Relaxed structures: Sc4In3AlN8

One point defect at a time was put into Sc4In3AlN8: N vacancy (site 3 of 6); Al-on-Sc antisite (site 1 of 3); In vacancy (site 2 of 2). The perfect cell has 32 atoms. Its lattice was held, and the atoms relaxed.

Sc4In3AlN8 (Pmm2), relaxed in r2SCAN:
{"group": "Pmm2", "cell": {"a": 3.189, "b": 6.407, "c": 9.006}, "sites": [["Al", "1c", 0.5, 0, 0.7519], ["In", "1d", 0.5, 0.5, 0.7531], ["In", "2g", 0, 0.2455, 0.5019], ["N", "1c", 0.5, 0, 0.5132], ["N", "1c", 0.5, 0, 0.9959], ["N", "1d", 0.5, 0.5, 0.003], ["N", "1d", 0.5, 0.5, 0.5028], ["N", "2g", 0, 0.2233, 0.7539], ["N", "2g", 0, 0.2483, 0.2429], ["Sc", "1c", 0.5, 0, 0.2457], ["Sc", "1d", 0.5, 0.5, 0.2463], ["Sc", "2g", 0, 0.2458, 0.9953]]}

Sc4In3AlN8 (Pmm2), relaxed in PBEsol:
{"group": "Pmm2", "cell": {"a": 3.176, "b": 6.381, "c": 8.972}, "sites": [["Al", "1c", 0.5, 0, 0.7525], ["In", "1d", 0.5, 0.5, 0.7536], ["In", "2g", 0, 0.2455, 0.5012], ["N", "1c", 0.5, 0, 0.5125], ["N", "1c", 0.5, 0, 0.9969], ["N", "1d", 0.5, 0.5, 0.0042], ["N", "1d", 0.5, 0.5, 0.5023], ["N", "2g", 0, 0.2226, 0.7543], ["N", "2g", 0, 0.2484, 0.2418], ["Sc", "1c", 0.5, 0, 0.2453], ["Sc", "1d", 0.5, 0.5, 0.246], ["Sc", "2g", 0, 0.2461, 0.996]]}

A neutral N vacancy (site 3 of 6) in Sc4In3AlN8 (Pmm2), 32-atom cell, spin-polarized, relaxed in r2SCAN:
31
Lattice="6.3775 0 0 0 -6.4068 0 -3.1888 0 -9.0055" pbc="T T T"
Sc 0 -4.829 -8.996
Sc 3.189 -4.838 -8.945
Sc 0 -1.558 -8.866
N 0 -4.973 -6.814
N 3.189 -4.987 -6.795
In -1.614 -3.188 -6.784
In 1.614 -3.188 -6.784
N 0 -1.426 -6.788
N 3.189 -1.429 -6.759
Al -1.626 -0.011 -6.736
Al 1.626 -0.011 -6.736
N -1.585 -6.4 -4.634
N 1.585 -6.4 -4.634
In 0 -4.832 -4.578
In 3.189 -4.833 -4.512
N -1.582 -3.218 -4.535
N 1.582 -3.218 -4.535
In 0 -1.579 -4.508
In 3.189 -1.577 -4.316
Sc 1.533 -6.345 -2.23
Sc 4.845 -6.345 -2.23
N 0 -4.815 -2.189
N 3.189 -4.817 -2.209
Sc 1.533 -3.27 -2.233
Sc 4.844 -3.27 -2.233
N 0 -1.592 -2.208
N 1.605 -3.186 -0.05
N 4.772 -3.186 -0.05
Sc 0 -1.574 -0.002
N 1.601 -0.013 -0.009
N 4.776 -0.013 -0.009

A neutral N vacancy (site 3 of 6) in Sc4In3AlN8 (Pmm2), 32-atom cell, spin-polarized, relaxed in PBEsol:
31
Lattice="6.352 0 0 0 -6.3806 0 -3.176 0 -8.9722" pbc="T T T"
Sc 0 -4.807 -8.971
Sc 3.176 -4.815 -8.917
Sc 0 -1.554 -8.839
N 0 -4.958 -6.793
N 3.176 -4.968 -6.774
In -1.609 -3.174 -6.763
In 1.609 -3.174 -6.763
N 0 -1.416 -6.767
N 3.176 -1.422 -6.734
Al -1.616 -0.01 -6.722
Al 1.616 -0.01 -6.722
N -1.579 -6.375 -4.608
N 1.579 -6.375 -4.608
In 0 -4.813 -4.555
In 3.176 -4.814 -4.491
N -1.576 -3.204 -4.513
N 1.576 -3.204 -4.513
In 0 -1.573 -4.486
In 3.176 -1.571 -4.281
Sc 1.527 -6.319 -2.219
Sc 4.825 -6.319 -2.219
N 0 -4.795 -2.168
N 3.176 -4.796 -2.189
Sc 1.527 -3.256 -2.223
Sc 4.825 -3.256 -2.223
N 0 -1.586 -2.188
N 1.6 -3.171 -0.062
N 4.752 -3.171 -0.062
Sc 0 -1.569 -0.007
N 1.596 -0.013 -0.016
N 4.756 -0.013 -0.016

A neutral Al-on-Sc antisite (site 1 of 3) in Sc4In3AlN8 (Pmm2), 32-atom cell, relaxed in r2SCAN:
32
Lattice="6.3775 0 0 0 -6.4068 0 -3.1888 0 -9.0055" pbc="T T T"
Sc 0 -4.835 -8.954
Sc 3.189 -4.811 -8.952
Sc 0 -1.593 -8.953
Al 3.189 -1.498 -8.991
N -1.633 -0.03 -8.956
N 1.633 -0.03 -8.956
N 3.189 -1.446 -6.954
N 0 -4.977 -6.799
N 3.189 -4.979 -6.785
In -1.608 -3.188 -6.797
In 1.608 -3.188 -6.797
N 0 -1.432 -6.796
Al -1.612 -0.014 -6.814
Al 1.612 -0.014 -6.814
N -1.603 -0.021 -4.632
N 1.603 -0.021 -4.632
In 0 -4.842 -4.537
In 3.189 -4.84 -4.509
N -1.595 -3.195 -4.527
N 1.595 -3.195 -4.527
In 0 -1.574 -4.531
In 3.189 -1.58 -4.512
N 0 -4.817 -2.192
N 3.189 -4.821 -2.165
Sc 1.585 -3.194 -2.184
Sc 4.792 -3.194 -2.184
N 3.189 -1.591 -2.177
Sc 1.588 -0.007 -2.177
Sc 4.79 -0.007 -2.177
N 0 -1.585 -2.078
N 1.573 -3.18 -0.021
N 4.804 -3.18 -0.021

A neutral Al-on-Sc antisite (site 1 of 3) in Sc4In3AlN8 (Pmm2), 32-atom cell, relaxed in PBEsol:
32
Lattice="6.352 0 0 0 -6.3806 0 -3.176 0 -8.9722" pbc="T T T"
Al 3.176 -1.513 -8.97
Sc 0 -4.815 -8.925
Sc 3.176 -4.794 -8.922
Sc 0 -1.585 -8.923
N -1.618 -0.021 -8.934
N 1.618 -0.021 -8.934
N 3.176 -1.438 -6.935
N 0 -4.957 -6.773
N 3.176 -4.962 -6.762
In -1.6 -3.176 -6.774
In 1.6 -3.176 -6.774
N 0 -1.42 -6.771
Al -1.603 -0.013 -6.788
Al 1.603 -0.013 -6.788
N -1.598 -0.022 -4.613
N 1.598 -0.022 -4.613
In 0 -4.822 -4.513
In 3.176 -4.82 -4.486
N -1.589 -3.183 -4.504
N 1.589 -3.183 -4.504
In 0 -1.568 -4.505
In 3.176 -1.574 -4.487
N 0 -4.799 -2.174
Sc 1.581 -3.182 -2.176
Sc 4.771 -3.182 -2.176
N 3.176 -1.585 -2.159
Sc 1.582 -0.006 -2.165
Sc 4.77 -0.006 -2.165
N 3.176 -4.8 -2.149
N 0 -1.581 -2.075
N 1.565 -3.164 -0.03
N 4.787 -3.164 -0.03

A neutral In vacancy (site 2 of 2) in Sc4In3AlN8 (Pmm2), 32-atom cell, relaxed in r2SCAN:
31
Lattice="6.3775 0 0 0 -6.4068 0 -3.1888 0 -9.0055" pbc="T T T"
N 1.594 -3.203 -8.984
Sc -3.143 -4.797 -8.92
Sc -0.046 -4.797 -8.92
Sc -3.143 -1.61 -8.92
Sc -0.046 -1.61 -8.92
N -1.594 0 -8.929
Al 1.594 0 -6.881
N 0.09 -5.101 -6.793
N 3.099 -5.101 -6.793
In 1.594 -3.203 -6.797
N 0.09 -1.306 -6.793
N 3.099 -1.306 -6.793
Al -1.594 0 -6.813
N -1.594 0 -4.657
In -0.036 -4.807 -4.591
In 3.225 -4.807 -4.591
N 1.594 -3.203 -4.573
In -0.036 -1.6 -4.591
In 3.225 -1.6 -4.591
N 1.594 0 -4.472
N 4.783 -3.203 -4.361
N -0.002 -4.815 -2.179
N 3.19 -4.815 -2.179
Sc 1.594 -3.203 -2.218
Sc 4.783 -3.203 -2.201
N -0.002 -1.592 -2.179
N 3.19 -1.592 -2.179
Sc 1.594 0 -2.238
Sc 4.783 0 -2.154
N 1.594 -3.203 -0.106
N 4.783 0 0.001

A neutral In vacancy (site 2 of 2) in Sc4In3AlN8 (Pmm2), 32-atom cell, relaxed in PBEsol:
31
Lattice="6.352 0 0 0 -6.3806 0 -3.176 0 -8.9722" pbc="T T T"
N 1.588 -3.19 -8.97
Sc -3.133 -4.777 -8.891
Sc -0.043 -4.777 -8.891
Sc -3.133 -1.603 -8.891
Sc -0.043 -1.603 -8.891
N -1.588 0 -8.911
N 0.085 -5.071 -6.772
N 3.091 -5.071 -6.772
In 1.588 -3.19 -6.779
N 0.085 -1.309 -6.772
N 3.091 -1.309 -6.772
Al -1.588 0 -6.793
Al 1.588 0 -6.837
In -0.035 -4.784 -4.571
In 3.211 -4.784 -4.571
In -0.035 -1.596 -4.571
In 3.211 -1.596 -4.571
N -1.588 0 -4.633
N 1.588 -3.19 -4.544
N 1.588 0 -4.467
N 4.764 -3.19 -4.339
N -0.001 -4.796 -2.164
N 3.177 -4.796 -2.164
Sc 1.588 -3.19 -2.207
Sc 4.764 -3.19 -2.183
N -0.001 -1.585 -2.164
N 3.177 -1.585 -2.164
Sc 1.588 0 -2.223
Sc 4.764 0 -2.147
N 1.588 -3.19 -0.106
N 4.764 0 -0.006
